Relaxed structures: Ca2TeF2

In Ca2TeF2, a fraction x of the Te atoms was replaced by S. Every composition used one cell of 10 atoms with 2 of these sites, and the atoms and the lattice relaxed.

Ca2TeF2 (Fmmm), relaxed in r2SCAN (VASP):
{"group": "Fmmm", "cell": {"a": 5.603, "b": 5.606, "c": 12.477}, "sites": [["Ca", "8i", 0, 0, 0.3514], ["F", "8f", 0.25, 0.25, 0.25], ["Te", "4a", 0, 0, 0]]}

Ca2TeF2 (started in Fmmm), relaxed in PBEsol (GPAW) (doubtful: it relaxed to a cell whose proportions differ from the given one's by over 8%):
{"group": "I4/mmm", "cell": {"a": 3.926, "c": 12.373}, "sites": [["Ca", "4e", 0, 0, 0.3516], ["F", "4d", 0, 0.5, 0.25], ["Te", "2a", 0, 0, 0]]}

Ca2TeF2 (Fmmm), relaxed in HSE06 (VASP):
{"group": "Fmmm", "cell": {"a": 5.608, "b": 5.611, "c": 12.548}, "sites": [["Ca", "8i", 0, 0, 0.3514], ["F", "8f", 0.25, 0.25, 0.25], ["Te", "4a", 0, 0, 0]]}

Ca4TeSF4 (Cmmm), relaxed in mBEEF (VASP):
{"group": "Cmmm", "cell": {"a": 5.484, "b": 12.496, "c": 5.477}, "sites": [["Ca", "4i", 0, 0.3571, 0], ["Ca", "4j", 0, 0.1429, 0.5], ["F", "8m", 0.25, 0.25, 0.2493], ["S", "2a", 0, 0, 0], ["Te", "2c", 0, 0.5, 0.5]]}

Ca4TeSF4 (Cmmm), relaxed in HSE06 (VASP):
{"group": "Cmmm", "cell": {"a": 5.438, "b": 12.371, "c": 5.44}, "sites": [["Ca", "4i", 0, 0.3566, 0], ["Ca", "4j", 0, 0.1435, 0.5], ["F", "8m", 0.25, 0.25, 0.2492], ["S", "2a", 0, 0, 0], ["Te", "2c", 0, 0.5, 0.5]]}

Ca2SF2 (I4/mmm), relaxed in r2SCAN (VASP):
{"group": "I4/mmm", "cell": {"a": 3.703, "c": 12.066}, "sites": [["Ca", "4e", 0, 0, 0.3632], ["F", "4d", 0, 0.5, 0.25], ["S", "2a", 0, 0, 0]]}

Ca2SF2 (started in I4/mmm), relaxed in mBEEF (VASP):
{"group": "Fmmm", "cell": {"a": 5.282, "b": 5.289, "c": 12.23}, "sites": [["Ca", "8i", 0, 0, 0.3636], ["F", "8f", 0.25, 0.25, 0.25], ["S", "4a", 0, 0, 0]]}

Ca2SF2 (I4/mmm), relaxed in HSE06 (VASP):
{"group": "I4/mmm", "cell": {"a": 3.711, "c": 12.114}, "sites": [["Ca", "4e", 0, 0, 0.3628], ["F", "4d", 0, 0.5, 0.25], ["S", "2a", 0, 0, 0]]}
